Relaxed structures: Mg2Zn2Si4P3N5

A uniaxial stress strained Mg2Zn2Si4P3N5 along [100]. Positive strain is tensile. Indices refer to the conventional cell of the ordered crystal (P1). The atoms and the rest of the lattice relaxed, so that the only stress is the imposed one.

Mg2Zn2Si4P3N5 (P1), -2% uniaxial strain along [100], relaxed in PBE:
16
Lattice="0.0177 6.0285 0.0912 -5.252 0.0016 0.0005 0.0577 0.1095 6.9454" pbc="T T T"
Si -2.717 5.468 0.836
N -4.47 5.617 0.757
N -2.223 3.813 1.196
Mg -0.105 3.78 1.184
Zn -4.964 0.788 2.383
P -2.033 0.753 2.447
Si -2.705 2.9 2.634
N -4.462 2.812 2.789
N -1.84 3.384 4.101
Si -0.087 3.398 4.178
P -4.607 5.48 4.423
Zn -2.303 5.442 4.539
P -4.738 2.472 6.115
Si -0.067 0.324 6.248
Mg -2.191 2.483 6.16
N -1.817 0.203 6.306

Mg2Zn2Si4P3N5 (P1), -1% uniaxial strain along [100], relaxed in PBE:
16
Lattice="0.019 6.0118 0.0875 -5.3056 0.0007 0.0002 0.0586 0.1052 6.9221" pbc="T T T"
Si -2.747 5.45 0.827
N -4.506 5.603 0.751
N -2.246 3.795 1.183
Mg -0.116 3.774 1.183
P -2.048 0.744 2.442
Zn -5.026 0.784 2.373
Si -2.735 2.886 2.624
N -4.499 2.8 2.776
N -1.848 3.375 4.082
Si -0.088 3.385 4.16
P -4.647 5.462 4.404
Zn -2.337 5.423 4.524
P -4.784 2.464 6.094
Mg -2.217 2.477 6.14
Si -0.07 0.322 6.229
N -1.826 0.198 6.286

Mg2Zn2Si4P3N5 (P1), +1% uniaxial strain along [100], relaxed in PBE:
16
Lattice="0.0211 5.9827 0.0819 -5.4128 -0.0008 -0.0002 0.0603 0.0988 6.8801" pbc="T T T"
N -4.58 5.578 0.741
Si -2.807 5.421 0.811
N -2.293 3.765 1.159
Mg -0.135 3.763 1.182
P -2.079 0.731 2.431
Zn -5.147 0.779 2.357
Si -2.795 2.864 2.606
N -4.573 2.78 2.755
N -1.865 3.358 4.049
Si -0.092 3.364 4.13
P -4.729 5.431 4.371
Zn -2.402 5.39 4.495
P -4.879 2.451 6.06
Mg -2.27 2.465 6.103
N -1.845 0.19 6.249
Si -0.075 0.318 6.195

Mg2Zn2Si4P3N5 (P1), +2% uniaxial strain along [100], relaxed in PBE:
16
Lattice="0.022 5.9697 0.0792 -5.4664 -0.0014 -0.0005 0.0613 0.0958 6.8613" pbc="T T T"
N -4.617 5.567 0.737
Si -2.837 5.408 0.804
N -2.318 3.752 1.149
Mg -0.143 3.759 1.181
P -2.095 0.725 2.426
Zn -5.206 0.776 2.35
Si -2.824 2.854 2.598
N -4.611 2.771 2.745
N -1.873 3.35 4.034
Si -0.093 3.354 4.116
P -4.77 5.417 4.357
Zn -2.434 5.376 4.482
P -4.927 2.444 6.045
Mg -2.297 2.458 6.084
N -1.855 0.187 6.232
Si -0.078 0.316 6.181

Mg2Zn2Si4P3N5 (P1), +2% uniaxial strain along [100], other dimensions held, relaxed in PBE:
16
Lattice="0.0205 5.9966 0.0844 -5.4664 0 0 0.0607 0.1017 6.9004" pbc="T T T"
N -4.619 5.594 0.745
Si -2.836 5.434 0.815
N -2.319 3.777 1.166
Mg -0.139 3.772 1.187
P -2.099 0.736 2.438
Zn -5.205 0.78 2.37
Si -2.823 2.875 2.615
N -4.613 2.79 2.766
N -1.875 3.37 4.055
Si -0.094 3.373 4.139
P -4.774 5.444 4.392
Zn -2.433 5.406 4.511
P -4.934 2.457 6.076
Mg -2.298 2.473 6.115
Si -0.078 0.319 6.218
N -1.856 0.188 6.27
